Relaxed structures from a DFT study of Cr on Ge's site in GeSi (F-43m)

They can include metastable forms and reference structures, such as a clean host or a free molecule. Learned potentials proposed many of the starting structures, and made any amorphous part.

A periodic cell (CrGe26Si27, charge +2, atomic moments summing to 3.2 μB), relaxed in r2SCAN:
54
Lattice="-8.3202 0 8.3202 0 8.3202 8.3202 -8.3202 8.3202 0" pbc="T T T"
Ge -0.013 2.75 2.737
Ge -2.84 0.09 2.836
Ge -5.551 2.839 2.765
Ge -8.306 5.548 2.823
Si -4.156 4.194 4.157
Si -6.928 6.966 4.164
Si -9.703 9.736 4.19
Ge -5.489 0.085 5.491
Ge -5.55 5.587 5.544
Ge -8.301 2.746 5.589
Ge -2.765 2.837 5.551
Ge -11.075 5.545 5.568
Ge -8.326 8.346 5.56
Si -6.925 4.169 6.924
Si -9.7 6.934 6.941
Si -4.168 6.968 6.92
Si -12.445 9.737 6.93
Si -6.935 9.728 6.933
Si -9.687 12.514 6.935
Ge -11.053 2.748 8.331
Ge -5.581 2.751 8.298
Ge -13.825 5.558 8.324
Ge -8.32 5.555 8.321
Ge -2.817 5.554 8.293
Ge -11.083 8.348 8.316
Ge -5.56 8.35 8.322
Ge -8.319 11.128 8.318
Cr -8.337 16.25 8.359
Si -15.357 9.624 9.597
Si -9.713 4.163 9.713
Si -6.939 6.934 9.7
Si -12.476 6.96 9.71
Si -9.701 9.724 9.701
Si -4.193 9.738 9.701
Si -12.513 12.439 9.713
Si -6.942 12.514 9.692
Si -9.911 15.154 9.91
Ge -5.565 5.546 11.075
Ge -11.086 5.59 11.087
Ge -13.887 8.374 11.069
Ge -8.312 8.351 11.082
Ge -11.091 11.104 11.095
Si -15.249 12.439 12.444
Si -9.708 6.962 12.475
Si -12.475 9.709 12.479
Si -6.93 9.737 12.451
Si -9.71 12.435 12.522
Si -12.485 15.197 12.487
Ge -8.319 5.559 13.822
Ge -11.063 8.376 13.89
Ge -13.861 11.105 13.861
Si -15.1 15.208 15.099
Si -12.447 12.438 15.252
Si -9.587 9.611 15.37

A periodic cell (CrGe26Si27, charge +2, atomic moments summing to 2.2 μB), relaxed in r2SCAN:
54
Lattice="-8.3202 0 8.3202 0 8.3202 8.3202 -8.3202 8.3202 0" pbc="T T T"
Ge -2.8 0.032 2.798
Ge -5.545 2.809 2.776
Ge -8.321 5.542 2.795
Si -4.159 4.176 4.159
Si -6.936 6.937 4.15
Si -9.714 9.718 4.164
Ge -5.521 0.033 5.522
Ge -2.775 2.805 5.543
Ge -5.548 5.585 5.542
Ge -8.329 8.345 5.54
Ge -8.313 2.777 5.57
Ge -11.088 5.549 5.553
Si -6.928 4.171 6.925
Si -9.708 6.923 6.932
Si -4.157 6.94 6.93
Si -12.471 9.718 6.924
Si -6.939 9.693 6.938
Si -9.705 12.478 6.932
Ge -11.072 2.777 8.33
Ge -5.56 2.781 8.303
Ge -13.847 5.544 8.325
Ge -2.799 5.54 8.307
Ge -8.318 5.571 8.323
Ge -11.097 8.345 8.312
Ge -5.541 8.348 8.328
Ge -8.32 11.116 8.32
Cr -8.304 16.475 8.344
Si -9.713 4.17 9.714
Si -12.486 6.938 9.706
Si -6.929 6.926 9.71
Si -15.285 9.704 9.67
Si -9.701 9.692 9.703
Si -4.167 9.72 9.715
Si -12.494 12.449 9.708
Si -6.936 12.479 9.707
Si -9.789 15.206 9.776
Ge -8.331 2.78 11.079
Ge -5.552 5.548 11.088
Ge -11.095 5.585 11.093
Ge -8.31 8.346 11.101
Ge -13.877 8.364 11.082
Ge -11.091 11.1 11.092
Si -9.707 6.939 12.486
Si -12.476 9.694 12.483
Si -6.926 9.72 12.477
Si -9.708 12.446 12.498
Si -15.251 12.45 12.467
Si -12.481 15.23 12.481
Ge -8.327 5.541 13.844
Ge -11.075 8.364 13.886
Ge -13.868 11.099 13.868
Si -15.185 15.211 15.179
Si -9.655 9.678 15.309
Si -12.465 12.446 15.254

A periodic cell (CrGe26Si27, atomic moments summing to 2 μB), relaxed in r2SCAN:
54
Lattice="-8.3202 0 8.3202 0 8.3202 8.3202 -8.3202 8.3202 0" pbc="T T T"
Ge -2.759 2.766 0.015
Ge -2.791 0.023 2.789
Ge -5.549 2.791 2.775
Ge -0.013 2.773 2.763
Ge -8.319 5.534 2.794
Si -4.159 4.182 4.159
Si -6.934 6.954 4.152
Si -9.708 9.72 4.165
Ge -5.531 0.025 5.53
Ge -2.772 2.79 5.544
Ge -5.545 5.57 5.538
Ge -8.323 8.325 5.546
Ge -5.547 11.09 5.549
Ge -8.312 2.766 5.564
Ge -11.087 5.542 5.555
Si -6.928 4.181 6.922
Si -9.703 6.94 6.935
Si -4.156 6.954 6.928
Si -12.471 9.72 6.931
Si -6.935 9.711 6.936
Si -9.703 12.487 6.935
Ge -5.556 2.775 8.3
Ge -13.846 5.535 8.327
Ge -8.32 5.547 8.321
Ge -2.796 5.534 8.307
Ge -11.093 8.323 8.316
Ge -5.546 8.323 8.322
Ge -8.321 11.095 8.321
Cr -8.303 16.498 8.339
Si -9.716 4.179 9.715
Si -6.935 6.941 9.705
Si -12.486 6.956 9.708
Si -15.295 9.707 9.661
Si -9.705 9.71 9.706
Si -4.169 9.721 9.71
Si -12.495 12.465 9.709
Si -6.938 12.489 9.704
Si -9.762 15.219 9.753
Ge -5.552 5.544 11.088
Ge -11.099 5.572 11.097
Ge -8.318 8.323 11.095
Ge -13.877 8.353 11.084
Ge -11.091 11.092 11.093
Si -9.71 6.954 12.487
Si -12.476 9.714 12.483
Si -6.934 9.721 12.475
Si -15.25 12.465 12.466
Si -9.706 12.463 12.499
Si -12.479 15.238 12.482
Ge -8.327 5.535 13.844
Ge -11.077 8.352 13.884
Si -15.205 15.22 15.203
Si -9.649 9.686 15.315
Si -12.462 12.461 15.255

A periodic cell (CrGe26Si27, charge -2, atomic moments summing to 2.9 μB), relaxed in r2SCAN:
54
Lattice="-8.3202 0 8.3202 0 8.3202 8.3202 -8.3202 8.3202 0" pbc="T T T"
Cr -8.292 8.306 0.022
Si -6.939 6.946 4.124
Si -9.704 9.719 4.135
Si -4.163 4.176 4.158
Ge -2.782 2.762 5.54
Ge -5.55 5.574 5.541
Ge -8.323 8.321 5.531
Ge -8.305 13.845 5.544
Si -6.925 4.166 6.926
Si -9.712 6.942 6.931
Si -4.13 6.942 6.931
Si -12.507 9.717 6.938
Si -6.928 9.709 6.927
Si -9.714 12.478 6.925
Ge -8.321 5.546 8.319
Ge -11.111 8.32 8.321
Ge -5.532 8.319 8.319
Ge -8.322 11.09 8.319
Ge -11.089 13.85 8.336
Ge -13.869 11.107 8.351
Si -9.657 15.22 9.649
Si -9.715 4.166 9.715
Si -12.519 6.946 9.703
Si -6.929 6.94 9.71
Si -15.277 9.729 9.691
Si -9.713 9.709 9.713
Si -4.137 9.717 9.704
Si -12.481 12.481 9.704
Si -6.931 12.485 9.709
Ge -11.101 5.574 11.09
Ge -8.319 8.318 11.108
Ge -13.889 8.374 11.075
Ge -16.611 11.11 11.093
Ge -11.104 11.089 11.111
Ge -5.546 11.085 11.095
Ge -13.858 13.865 11.1
Ge -8.346 13.851 11.088
Ge -11.055 16.614 11.056
Si -9.71 6.942 12.508
Si -12.474 9.677 12.486
Si -6.937 9.718 12.503
Si -15.255 12.481 12.476
Si -9.696 12.474 12.492
Si -12.476 15.279 12.484
Ge -11.066 8.371 13.893
Ge -13.85 11.09 13.856
Ge -8.348 11.095 13.88
Ge -11.097 13.858 13.864
Ge -13.906 16.613 13.904
Si -9.66 9.694 15.295
Si -12.468 12.473 15.266
Si -15.315 15.214 15.296
Ge -11.078 11.092 16.612
Ge -13.875 13.851 16.614

A periodic cell (CrGe26Si27, charge -4), relaxed in r2SCAN:
54
Lattice="-8.3202 0 8.3202 0 8.3202 8.3202 -8.3202 8.3202 0" pbc="T T T"
Ge -2.736 5.488 2.768
Ge -5.504 8.294 2.816
Si -9.706 9.702 4.147
Si -4.147 4.127 4.173
Si -6.912 6.888 4.163
Ge -8.313 8.293 5.539
Ge -2.84 8.289 5.475
Ge -5.549 5.489 5.586
Ge -11.074 11.065 5.573
Si -9.705 6.902 6.934
Si -4.132 6.895 6.947
Si -12.502 9.7 6.939
Si -6.925 9.696 6.936
Si -9.707 12.504 6.936
Si -6.934 4.071 6.957
Cr -8.397 0.384 8.251
Ge -8.314 5.495 8.326
Ge -11.101 8.294 8.325
Ge -5.526 8.299 8.325
Ge -8.311 11.097 8.328
Ge -13.881 11.01 8.411
Ge -10.984 13.937 8.396
Si -9.406 15.499 9.466
Si -9.682 4.07 9.707
Si -12.478 6.889 9.725
Si -6.925 6.908 9.715
Si -15.27 9.449 9.709
Si -9.704 9.696 9.713
Si -4.125 9.7 9.711
Si -12.469 12.51 9.673
Si -6.915 12.502 9.724
Ge -8.362 13.938 11.011
Ge -10.999 16.583 11.015
Ge -8.315 8.3 11.112
Ge -16.555 11.016 11.094
Ge -11.103 11.104 11.089
Ge -5.544 11.063 11.092
Ge -13.835 13.863 11.126
Si -9.704 12.536 12.433
Si -9.694 6.894 12.503
Si -12.492 9.709 12.466
Si -6.927 9.704 12.509
Si -15.282 12.512 12.498
Si -12.488 15.36 12.475
Ge -8.385 11.093 13.827
Ge -11.13 13.878 13.83
Ge -13.865 11.104 13.859
Ge -16.57 13.935 13.974
Ge -13.951 16.584 13.961
Si -9.821 9.657 15.118
Si -12.521 12.533 15.262
Si -15.508 15.503 15.55
Ge -11.12 11.083 16.57
Ge -13.953 13.941 16.594

A periodic cell (CrGe26Si27, charge -3, atomic moments summing to 1.2 μB), relaxed in r2SCAN:
54
Lattice="-8.3202 0 8.3202 0 8.3202 8.3202 -8.3202 8.3202 0" pbc="T T T"
Ge -2.76 5.512 2.767
Ge -5.506 8.316 2.818
Ge -8.276 11.053 2.787
Si -6.919 6.899 4.149
Si -9.708 9.691 4.146
Si -4.152 4.135 4.17
Ge -8.308 8.296 5.539
Ge -2.827 8.301 5.492
Ge -5.545 5.514 5.571
Ge -11.081 11.061 5.562
Si -6.933 4.097 6.942
Si -9.709 6.913 6.931
Si -4.132 6.901 6.947
Si -12.501 9.698 6.935
Si -6.928 9.699 6.94
Si -9.716 12.496 6.935
Cr -8.377 0.338 8.266
Ge -8.317 5.506 8.321
Ge -11.103 8.299 8.327
Ge -5.526 8.3 8.325
Ge -8.309 11.104 8.329
Ge -13.87 11.041 8.379
Ge -11.009 13.917 8.382
Si -9.431 15.415 9.489
Si -9.699 4.1 9.703
Si -12.496 6.904 9.715
Si -6.925 6.911 9.714
Si -9.703 9.704 9.708
Si -4.124 9.691 9.718
Si -12.467 12.5 9.684
Si -6.914 12.499 9.731
Si -15.241 9.572 9.758
Ge -8.355 13.91 11.034
Ge -11.001 16.572 11.019
Ge -8.318 8.302 11.106
Ge -11.098 11.102 11.094
Ge -5.542 11.059 11.093
Ge -13.834 13.862 11.12
Si -9.704 12.52 12.448
Si -9.702 6.903 12.496
Si -12.48 9.716 12.476
Si -6.926 9.697 12.507
Si -15.265 12.505 12.496
Si -12.482 15.341 12.478
Ge -8.366 11.094 13.828
Ge -11.121 13.872 13.836
Ge -13.863 11.101 13.866
Ge -16.602 13.905 13.938
Ge -13.942 16.579 13.951
Si -9.818 9.7 15.121
Si -12.504 12.522 15.259
Si -15.484 15.397 15.496
Ge -11.123 11.083 16.59
Ge -13.934 13.911 16.604

A periodic cell (CrGe26Si27, charge -3, atomic moments summing to 2.5 μB), relaxed in r2SCAN:
54
Lattice="-8.3202 0 8.3202 0 8.3202 8.3202 -8.3202 8.3202 0" pbc="T T T"
Si -6.932 6.928 4.121
Si -9.702 9.7 4.113
Si -4.161 4.152 4.16
Ge -5.548 5.551 5.545
Ge -8.318 8.309 5.523
Ge -11.115 11.033 5.529
Ge -8.315 13.846 5.587
Si -6.932 4.149 6.931
Si -9.714 6.934 6.926
Si -4.124 6.925 6.931
Si -12.53 9.696 6.938
Si -6.923 9.693 6.928
Si -9.729 12.438 6.912
Cr -8.305 0.16 8.323
Ge -8.32 5.54 8.321
Ge -11.118 8.307 8.322
Ge -5.52 8.306 8.322
Ge -8.32 11.069 8.321
Ge -11.046 13.853 8.33
Ge -5.593 13.852 8.302
Ge -13.842 11.124 8.365
Si -9.497 15.238 9.498
Si -9.711 4.15 9.709
Si -12.523 6.928 9.706
Si -6.926 6.933 9.716
Si -9.715 9.693 9.717
Si -4.11 9.696 9.708
Si -15.243 9.76 9.728
Si -6.913 12.444 9.727
Si -12.462 12.523 9.713
Ge -8.333 13.853 11.049
Ge -10.982 16.554 10.99
Ge -11.099 5.552 11.091
Ge -8.321 8.307 11.119
Ge -13.88 8.364 11.082
Ge -5.53 11.035 11.11
Ge -16.598 11.127 11.121
Ge -11.101 11.095 11.107
Ge -13.835 13.891 11.126
Si -9.712 6.925 12.516
Si -12.479 9.685 12.482
Si -6.935 9.697 12.528
Si -15.246 12.521 12.498
Si -9.707 12.519 12.468
Si -12.478 15.367 12.482
Ge -8.363 11.116 13.845
Ge -11.122 13.886 13.838
Ge -11.082 8.36 13.878
Ge -13.854 11.094 13.861
Ge -13.973 16.553 13.976
Si -9.712 9.742 15.241
Si -12.489 12.518 15.253
Si -15.467 15.229 15.451
Ge -11.111 11.113 16.597

A periodic cell (CrGe26Si27, charge -1, atomic moments summing to 2.5 μB), relaxed in r2SCAN:
54
Lattice="-8.3202 0 8.3202 0 8.3202 8.3202 -8.3202 8.3202 0" pbc="T T T"
Ge -2.766 0.015 2.768
Ge -5.506 8.319 2.816
Ge -8.291 11.066 2.775
Si -4.158 4.163 4.162
Si -6.923 6.928 4.164
Si -9.702 9.716 4.168
Ge -8.316 8.313 5.548
Ge -5.546 11.095 5.548
Ge -5.551 0.016 5.554
Ge -5.558 5.525 5.562
Ge -11.082 11.104 5.556
Si -6.94 4.119 6.938
Si -9.7 6.928 6.94
Si -4.16 6.93 6.926
Si -12.471 9.716 6.937
Si -6.934 9.712 6.938
Si -9.701 12.506 6.936
Cr -8.333 0.086 8.312
Ge -8.319 5.518 8.321
Ge -13.875 5.567 8.307
Ge -11.092 8.312 8.325
Ge -5.545 8.313 8.319
Ge -13.867 11.063 8.346
Ge -8.318 11.104 8.322
Ge -11.081 13.887 8.334
Si -9.701 4.118 9.701
Si -12.476 6.928 9.718
Si -6.938 6.929 9.702
Si -9.702 9.711 9.705
Si -4.164 9.719 9.702
Si -12.479 12.482 9.702
Si -6.935 12.509 9.707
Si -9.671 15.299 9.688
Si -15.211 9.631 9.752
Ge -11.077 5.524 11.083
Ge -8.321 8.314 11.095
Ge -11.091 11.095 11.094
Ge -5.554 11.105 11.087
Ge -13.864 13.865 11.095
Ge -8.337 13.884 11.09
Si -9.713 6.931 12.48
Si -12.479 9.716 12.481
Si -6.938 9.72 12.477
Si -15.258 12.484 12.482
Si -9.702 12.49 12.476
Si -12.48 15.265 12.481
Ge -11.132 8.322 13.828
Ge -8.356 11.079 13.856
Ge -16.623 13.888 13.878
Ge -11.096 13.866 13.866
Si -9.761 9.67 15.193
Si -12.485 12.49 15.26
Si -15.276 15.303 15.29
Ge -11.102 11.077 16.605

A periodic cell (CrGe26Si27, charge -1, atomic moments summing to 3.6 μB), relaxed in r2SCAN:
54
Lattice="-8.3202 0 8.3202 0 8.3202 8.3202 -8.3202 8.3202 0" pbc="T T T"
Ge -2.746 0.003 2.748
Ge -5.541 2.775 2.778
Si -6.931 6.948 4.132
Si -9.698 9.723 4.143
Si -4.162 4.182 4.157
Ge -2.786 2.771 5.536
Ge -5.549 5.576 5.545
Ge -8.318 8.329 5.532
Ge -5.573 0.004 5.572
Ge -8.346 2.779 5.568
Ge -11.089 5.551 5.552
Si -6.928 4.168 6.929
Si -9.706 6.949 6.935
Si -4.134 6.947 6.926
Si -12.5 9.721 6.943
Si -6.929 9.709 6.929
Si -9.716 12.471 6.923
Ge -11.069 2.775 8.292
Ge -5.561 2.788 8.349
Ge -8.32 5.557 8.321
Ge -11.109 8.328 8.323
Ge -5.532 8.329 8.316
Ge -8.322 11.098 8.319
Ge -11.103 13.851 8.325
Cr -8.3 16.557 8.341
Si -9.712 4.168 9.712
Si -12.513 6.949 9.709
Si -6.933 6.949 9.705
Si -15.292 9.707 9.678
Si -9.712 9.708 9.711
Si -4.143 9.722 9.699
Si -12.491 12.469 9.708
Si -6.93 12.477 9.711
Si -9.705 15.178 9.703
Ge -8.292 2.792 11.084
Ge -11.098 5.577 11.088
Ge -5.549 5.556 11.091
Ge -8.323 8.328 11.107
Ge -13.891 8.383 11.072
Ge -11.103 11.096 11.109
Ge -8.333 13.851 11.104
Si -9.714 6.946 12.502
Si -12.475 9.675 12.485
Si -6.94 9.722 12.495
Si -15.251 12.469 12.47
Si -9.701 12.463 12.5
Si -12.478 15.259 12.482
Ge -11.064 8.38 13.893
Ge -13.851 11.096 13.857
Ge -16.636 13.849 13.851
Si -15.266 15.179 15.247
Si -9.649 9.678 15.303
Si -12.461 12.463 15.261
Ge -13.862 13.855 16.626

A periodic cell (CrGe26Si27, charge +1, atomic moments summing to 1.5 μB), relaxed in r2SCAN:
54
Lattice="-8.3202 0 8.3202 0 8.3202 8.3202 -8.3202 8.3202 0" pbc="T T T"
Ge -2.759 2.767 0.019
Ge -5.522 5.53 0.008
Ge -2.789 0.005 2.785
Ge -5.55 2.8 2.775
Ge -0.015 2.77 2.765
Ge -8.321 5.527 2.8
Si -6.936 6.94 4.148
Si -4.159 4.177 4.159
Si -9.717 9.709 4.161
Ge -5.537 0.006 5.539
Ge -2.772 2.793 5.543
Ge -0.005 5.525 5.521
Ge -5.549 5.576 5.54
Ge -8.329 8.331 5.543
Ge -8.306 2.765 5.562
Si -6.924 4.167 6.921
Si -9.709 6.918 6.931
Si -4.156 6.937 6.93
Si -12.473 9.711 6.921
Si -6.934 9.699 6.934
Si -9.703 12.479 6.932
Ge -5.555 2.769 8.298
Ge -8.318 5.55 8.321
Ge -2.802 5.523 8.306
Ge -11.095 8.331 8.313
Ge -5.544 8.331 8.328
Ge -8.321 11.102 8.32
Cr -8.308 16.505 8.346
Si -9.715 4.168 9.719
Si -12.487 6.94 9.709
Si -6.928 6.919 9.711
Si -15.292 9.709 9.666
Si -9.705 9.699 9.707
Si -4.168 9.713 9.72
Si -12.496 12.449 9.705
Si -6.94 12.483 9.706
Si -9.759 15.202 9.743
Ge -11.093 5.577 11.095
Ge -8.312 8.33 11.097
Ge -13.875 8.358 11.084
Ge -11.094 11.095 11.095
Ge -13.866 13.854 11.092
Si -9.706 6.939 12.491
Si -12.474 9.701 12.487
Si -6.923 9.711 12.479
Si -9.706 12.447 12.501
Si -15.252 12.452 12.464
Si -12.482 15.234 12.484
Ge -11.076 8.353 13.888
Ge -13.864 11.095 13.866
Ge -11.092 13.855 13.871
Si -15.22 15.209 15.215
Si -9.65 9.688 15.314
Si -12.462 12.448 15.259

A periodic cell (CrGe26Si27, charge +1, atomic moments summing to 2.7 μB), relaxed in r2SCAN:
54
Lattice="-8.3202 0 8.3202 0 8.3202 8.3202 -8.3202 8.3202 0" pbc="T T T"
Ge -2.751 2.768 0.015
Ge -2.808 0.046 2.806
Ge -5.548 2.806 2.774
Ge -8.322 5.545 2.799
Si -4.16 4.183 4.159
Si -6.934 6.95 4.156
Si -9.707 9.723 4.17
Ge -5.516 0.047 5.516
Ge -2.773 2.803 5.544
Ge -5.545 5.577 5.541
Ge -8.323 8.334 5.546
Ge -8.31 2.767 5.572
Ge -11.083 5.549 5.557
Si -6.926 4.178 6.924
Si -9.702 6.937 6.937
Si -4.16 6.951 6.931
Si -12.465 9.723 6.931
Si -6.937 9.707 6.937
Si -9.702 12.488 6.934
Ge -5.564 2.773 8.302
Ge -13.843 5.546 8.325
Ge -2.798 5.543 8.31
Ge -8.32 5.554 8.32
Ge -11.092 8.333 8.316
Ge -5.548 8.333 8.324
Ge -8.32 11.109 8.319
Cr -8.309 16.442 8.338
Si -9.714 4.177 9.714
Si -6.937 6.937 9.704
Si -12.481 6.951 9.708
Si -15.301 9.683 9.654
Si -9.702 9.707 9.702
Si -4.175 9.724 9.709
Si -12.499 12.451 9.71
Si -6.939 12.491 9.704
Si -9.803 15.21 9.794
Ge -8.331 2.772 11.073
Ge -5.556 5.549 11.083
Ge -11.097 5.577 11.096
Ge -8.316 8.334 11.093
Ge -13.877 8.357 11.082
Ge -11.091 11.096 11.094
Si -9.707 6.949 12.481
Si -12.475 9.703 12.485
Si -6.933 9.725 12.469
Si -9.708 12.449 12.504
Si -15.249 12.451 12.461
Si -12.481 15.225 12.482
Ge -8.324 5.544 13.841
Ge -11.075 8.353 13.885
Ge -13.867 11.097 13.869
Si -15.169 15.213 15.164
Si -9.645 9.666 15.319
Si -12.458 12.45 15.253

A periodic cell (CrGe63Si64, atomic moments summing to 2 μB), relaxed in r2SCAN:
128
Lattice="-11.0936 0 11.0936 0 11.0936 11.0936 -11.0936 11.0936 0" pbc="T T T"
Ge -2.77 2.771 0
Ge -5.545 5.545 0.002
Ge -2.785 0.013 2.783
Ge -5.55 2.776 2.774
Ge -8.322 5.552 2.772
Ge -11.095 8.316 2.78
Si -4.16 4.165 4.158
Si -6.934 6.939 4.159
Si -9.707 9.714 4.156
Si -12.479 12.486 4.162
Ge -5.547 0.001 5.546
Ge -8.319 2.776 5.543
Ge -2.775 2.776 5.547
Ge -11.092 5.545 5.548
Ge -5.547 5.55 5.546
Ge -0.003 5.546 5.545
Ge -13.867 8.32 5.549
Ge -8.323 8.325 5.545
Ge -11.092 11.096 5.547
Ge -5.547 11.094 5.546
Si -6.935 4.165 6.932
Si -9.709 6.938 6.932
Si -4.161 6.94 6.932
Si -12.481 9.712 6.932
Si -6.935 9.71 6.932
Si -15.255 12.482 6.931
Si -9.707 12.485 6.933
Si -12.483 15.258 6.933
Ge -8.31 0.012 8.308
Ge -11.094 2.772 8.322
Ge -5.545 2.777 8.317
Ge -13.865 5.543 8.322
Ge -8.321 5.553 8.318
Ge -2.774 5.552 8.319
Ge -16.637 8.32 8.32
Ge -11.095 8.323 8.32
Ge -5.548 8.324 8.32
Ge -13.868 11.096 8.319
Ge -8.321 11.095 8.319
Ge -11.096 13.87 8.319
Si -9.707 4.163 9.703
Si -12.48 6.935 9.707
Si -6.935 6.938 9.707
Si -15.254 9.712 9.706
Si -9.707 9.71 9.706
Si -4.159 9.714 9.703
Si -18.023 12.485 9.707
Si -12.482 12.484 9.705
Si -6.935 12.485 9.705
Si -15.254 15.257 9.704
Si -9.706 15.255 9.704
Si -12.478 18.027 9.707
Ge -8.322 2.774 11.088
Ge -11.095 5.545 11.093
Ge -5.549 5.546 11.09
Ge -19.408 8.317 11.093
Ge -13.867 8.322 11.092
Ge -8.321 8.323 11.095
Ge -2.782 8.315 11.089
Ge -16.64 11.095 11.095
Ge -11.094 11.096 11.092
Ge -5.547 11.096 11.09
Ge -13.868 13.869 11.091
Ge -8.32 13.869 11.094
Ge -11.094 16.637 11.092
Cr -11.091 22.129 11.1
Si -12.483 4.162 12.481
Si -15.254 6.938 12.478
Si -9.71 6.935 12.477
Si -18.03 9.714 12.48
Si -12.481 9.71 12.479
Si -6.934 9.713 12.478
Si -20.813 12.481 12.465
Si -15.254 12.485 12.48
Si -9.707 12.483 12.48
Si -4.164 12.486 12.477
Si -18.03 15.255 12.477
Si -12.483 15.255 12.481
Si -6.935 15.258 12.481
Si -15.262 18.021 12.481
Si -9.711 18.028 12.476
Si -12.512 20.785 12.506
Ge -11.095 2.774 13.863
Ge -8.324 5.545 13.863
Ge -13.868 5.553 13.866
Ge -16.642 8.325 13.864
Ge -11.093 8.323 13.866
Ge -5.551 8.32 13.865
Ge -19.417 11.105 13.863
Ge -13.867 11.095 13.866
Ge -8.32 11.095 13.867
Ge -16.645 13.867 13.865
Ge -11.093 13.869 13.867
Ge -13.869 16.64 13.869
Si -12.479 6.938 15.252
Si -15.254 9.71 15.252
Si -9.709 9.713 15.253
Si -18.026 12.479 15.254
Si -12.482 12.485 15.252
Si -6.934 12.481 15.253
Si -20.803 15.255 15.251
Si -15.256 15.25 15.256
Si -9.706 15.258 15.252
Si -18.029 18.024 15.251
Si -12.482 18.021 15.26
Si -15.259 20.794 15.257
Ge -13.866 8.324 16.639
Ge -8.322 8.32 16.635
Ge -11.097 11.096 16.64
Ge -19.416 13.867 16.635
Ge -13.865 13.866 16.646
Ge -16.641 16.64 16.64
Si -12.484 9.713 18.028
Si -15.255 12.479 18.026
Si -9.709 12.486 18.022
Si -18.025 15.25 18.024
Si -12.477 15.255 18.029
Si -20.799 18.022 18.019
Si -15.252 18.023 18.028
Si -18.023 20.794 18.021
Ge -11.095 8.317 19.406
Ge -13.863 11.105 19.417
Ge -16.635 13.867 19.415
Ge -19.412 16.64 19.411
Si -12.461 12.473 20.818
Si -15.252 15.254 20.803
Si -18.02 18.021 20.798
Si -20.774 20.789 20.771

A periodic cell (CrGe63Si64, charge -2, atomic moments summing to 2.9 μB), relaxed in r2SCAN:
128
Lattice="-11.0936 0 11.0936 0 11.0936 11.0936 -11.0936 11.0936 0" pbc="T T T"
Si -9.707 9.714 4.128
Si -12.468 12.487 4.131
Si -4.157 4.164 4.157
Si -6.936 6.939 4.158
Ge -5.547 5.549 5.546
Ge -8.328 8.334 5.536
Ge -11.091 11.093 5.528
Ge -13.861 13.855 5.534
Si -6.936 4.164 6.936
Si -9.706 6.937 6.926
Si -4.159 6.938 6.934
Si -12.478 9.715 6.926
Si -6.926 9.71 6.926
Si -15.26 12.485 6.928
Si -9.709 12.48 6.925
Si -12.483 15.254 6.924
Ge -13.867 5.548 8.321
Ge -8.325 5.551 8.327
Ge -11.094 8.323 8.317
Ge -5.537 8.333 8.328
Ge -13.87 11.096 8.317
Ge -8.314 11.097 8.316
Ge -16.655 13.855 8.327
Ge -11.092 13.869 8.316
Ge -13.867 16.633 8.32
Ge -11.075 19.396 8.32
Si -9.705 4.147 9.707
Si -12.475 6.935 9.712
Si -6.924 6.937 9.708
Si -15.261 9.716 9.71
Si -9.703 9.71 9.705
Si -4.127 9.711 9.706
Si -18.059 12.485 9.72
Si -12.481 12.484 9.706
Si -6.923 12.479 9.71
Si -15.263 15.253 9.703
Si -9.707 15.259 9.708
Si -12.486 18.029 9.701
Cr -11.085 0.069 11.099
Ge -11.093 5.535 11.095
Ge -13.87 8.323 11.093
Ge -8.314 8.323 11.097
Ge -16.66 11.093 11.096
Ge -11.092 11.094 11.095
Ge -5.524 11.092 11.092
Ge -19.411 13.884 11.132
Ge -13.871 13.868 11.095
Ge -8.315 13.868 11.092
Ge -16.634 16.641 11.103
Ge -11.093 16.648 11.094
Ge -13.86 19.402 11.115
Si -12.406 20.773 12.41
Si -12.481 4.147 12.481
Si -15.261 6.938 12.482
Si -9.71 6.935 12.477
Si -18.062 9.715 12.48
Si -12.482 9.71 12.484
Si -6.923 9.716 12.479
Si -20.791 12.505 12.499
Si -15.262 12.479 12.478
Si -9.705 12.484 12.483
Si -4.127 12.485 12.471
Si -18.019 15.269 12.475
Si -12.48 15.259 12.48
Si -6.924 15.253 12.484
Si -15.258 18.024 12.472
Si -9.701 18.033 12.485
Ge -13.81 22.161 13.814
Ge -13.861 5.55 13.861
Ge -16.653 8.335 13.858
Ge -11.09 8.323 13.873
Ge -19.412 11.137 13.871
Ge -13.871 11.096 13.873
Ge -8.316 11.094 13.871
Ge -22.15 13.888 13.874
Ge -16.647 13.868 13.871
Ge -11.095 13.868 13.872
Ge -5.532 13.855 13.861
Ge -19.41 16.645 13.87
Ge -13.868 16.645 13.872
Ge -8.321 16.634 13.865
Ge -16.631 19.415 13.868
Ge -11.114 19.401 13.864
Si -15.231 20.817 15.235
Si -12.479 6.936 15.262
Si -15.262 9.71 15.26
Si -9.708 9.716 15.264
Si -18.017 12.47 15.264
Si -12.477 12.479 15.264
Si -6.926 12.483 15.26
Si -15.25 15.25 15.254
Si -20.805 15.27 15.263
Si -9.704 15.254 15.263
Si -18.023 18.037 15.257
Si -12.467 18.022 15.262
Ge -13.86 8.332 16.648
Ge -16.638 11.111 16.642
Ge -19.41 13.868 16.634
Ge -22.177 16.641 16.645
Ge -16.638 16.639 16.642
Ge -11.1 16.641 16.639
Ge -19.413 19.414 16.649
Ge -13.864 19.412 16.635
Ge -16.639 22.174 16.642
Ge -11.094 11.093 16.662
Ge -13.867 13.867 16.652
Ge -8.325 13.856 16.652
Si -15.258 12.468 18.023
Si -18.027 15.249 18.031
Si -12.471 15.268 18.022
Si -20.809 18.022 18.02
Si -15.253 18.035 18.029
Si -18.046 20.817 18.049
Si -12.481 9.711 18.056
Si -9.715 12.486 18.057
Ge -13.865 11.133 19.413
Ge -16.629 13.867 19.413
Ge -11.127 13.883 19.411
Ge -19.409 16.645 19.413
Ge -16.646 19.413 19.417
Ge -19.468 22.161 19.469
Si -12.482 12.493 20.79
Si -15.257 15.266 20.81
Si -18.019 18.023 20.813
Si -20.879 20.77 20.864
Ge -13.865 13.878 22.151
Ge -16.642 16.641 22.181
Ge -19.421 19.404 22.163
